Relaxed structures: FeCoPtNi

In FeCoPtNi, every Ni atom was replaced by Mn or Rh. Each began in the structure of FeCoPtNi, and the atoms and the lattice relaxed within its symmetry.

FeCoPtRh (Pmmm), held on the lattice of FeCoPtNi, spin-polarized, relaxed in PBEsol (GPAW):
{"group": "Pmmm", "cell": {"a": 3.59, "b": 3.616, "c": 3.695}, "sites": [["Co", "1f", 0.5, 0.5, 0], ["Fe", "1a", 0, 0, 0], ["Pt", "1g", 0, 0.5, 0.5], ["Rh", "1d", 0.5, 0, 0.5]]}
